Relaxed structures: Pb2NbZrO6

A uniaxial stress strained Pb2NbZrO6 along [110]. Positive strain is tensile. The atoms and the rest of the lattice relaxed, so that the only stress is the imposed one.

Pb2NbZrO6 (Fm-3m), unstable to distortion according to a learned potential, relaxed in PBE:
{"group": "Fm-3m", "cell": {"a": 8.273}, "sites": [["Nb", "4b", 0, 0, 0.5], ["O", "24e", 0, 0, 0.2553], ["Pb", "8c", 0.25, 0.25, 0.25], ["Zr", "4a", 0, 0, 0]]}

Pb2NbZrO6 (Fm-3m), unstable to distortion according to a learned potential, relaxed in r2SCAN+rVV10:
{"group": "Fm-3m", "cell": {"a": 8.198}, "sites": [["Nb", "4b", 0, 0, 0.5], ["O", "24e", 0, 0, 0.2552], ["Pb", "8c", 0.25, 0.25, 0.25], ["Zr", "4a", 0, 0, 0]]}

Pb2NbZrO6 (Fm-3m), +0.5% uniaxial strain along [110], relaxed in PBE:
{"group": "Immm", "cell": {"a": 5.829, "b": 5.879, "c": 8.267}, "sites": [["Nb", "2c", 0, 0, 0.5], ["O", "4i", 0, 0, 0.2553], ["O", "8n", 0.2442, 0.2451, 0.5], ["Pb", "4j", 0, 0.5, 0.2514], ["Zr", "2a", 0, 0, 0]]}

Pb2NbZrO6 (Fm-3m), +0.5% uniaxial strain along [110], relaxed in r2SCAN+rVV10:
{"group": "Immm", "cell": {"a": 5.775, "b": 5.826, "c": 8.194}, "sites": [["Nb", "2c", 0, 0, 0.5], ["O", "4i", 0, 0, 0.2552], ["O", "8n", 0.2426, 0.2471, 0.5], ["Pb", "4j", 0, 0.5, 0.2558], ["Zr", "2a", 0, 0, 0]]}

Pb2NbZrO6 (Fm-3m), +1% uniaxial strain along [110], relaxed in PBE:
{"group": "Immm", "cell": {"a": 5.809, "b": 5.908, "c": 8.261}, "sites": [["Nb", "2c", 0, 0, 0.5], ["O", "4i", 0, 0, 0.2554], ["O", "8n", 0.2432, 0.2461, 0.5], ["Pb", "4j", 0, 0.5, 0.2541], ["Zr", "2a", 0, 0, 0]]}

Pb2NbZrO6 (Fm-3m), +1% uniaxial strain along [110], relaxed in r2SCAN+rVV10:
{"group": "Immm", "cell": {"a": 5.758, "b": 5.855, "c": 8.189}, "sites": [["Nb", "2c", 0, 0, 0.5], ["O", "4i", 0, 0, 0.2552], ["O", "8n", 0.2413, 0.2484, 0.5], ["Pb", "4j", 0, 0.5, 0.2592], ["Zr", "2a", 0, 0, 0]]}

Pb2NbZrO6 (Fm-3m), +1.5% uniaxial strain along [110], relaxed in PBE:
{"group": "Immm", "cell": {"a": 5.793, "b": 5.937, "c": 8.257}, "sites": [["Nb", "2c", 0, 0, 0.5], ["O", "4i", 0, 0, 0.2553], ["O", "8n", 0.2415, 0.2481, 0.5], ["Pb", "4j", 0, 0.5, 0.2598], ["Zr", "2a", 0, 0, 0]]}

Pb2NbZrO6 (Fm-3m), +1.5% uniaxial strain along [110], relaxed in r2SCAN+rVV10:
{"group": "Immm", "cell": {"a": 5.74, "b": 5.884, "c": 8.183}, "sites": [["Nb", "2c", 0, 0, 0.5], ["O", "4i", 0, 0, 0.2552], ["O", "8n", 0.2407, 0.2491, 0.5], ["Pb", "4j", 0, 0.5, 0.2608], ["Zr", "2a", 0, 0, 0]]}

Pb2NbZrO6 (Fm-3m), +1.5% uniaxial strain along [110], other dimensions held, relaxed in PBE:
{"group": "Immm", "cell": {"a": 5.85, "b": 5.937, "c": 8.273}, "sites": [["Nb", "2c", 0, 0, 0.5], ["O", "4i", 0, 0, 0.2554], ["O", "8n", 0.2394, 0.25, 0.5], ["Pb", "4j", 0, 0.5, 0.2658], ["Zr", "2a", 0, 0, 0]]}

Pb2NbZrO6 (Fm-3m), +1.5% uniaxial strain along [110], other dimensions held, relaxed in r2SCAN+rVV10:
{"group": "Immm", "cell": {"a": 5.797, "b": 5.884, "c": 8.198}, "sites": [["Nb", "2c", 0, 0, 0.5], ["O", "4i", 0, 0, 0.2553], ["O", "8n", 0.2385, 0.2512, 0.5], ["Pb", "4j", 0, 0.5, 0.2664], ["Zr", "2a", 0, 0, 0]]}
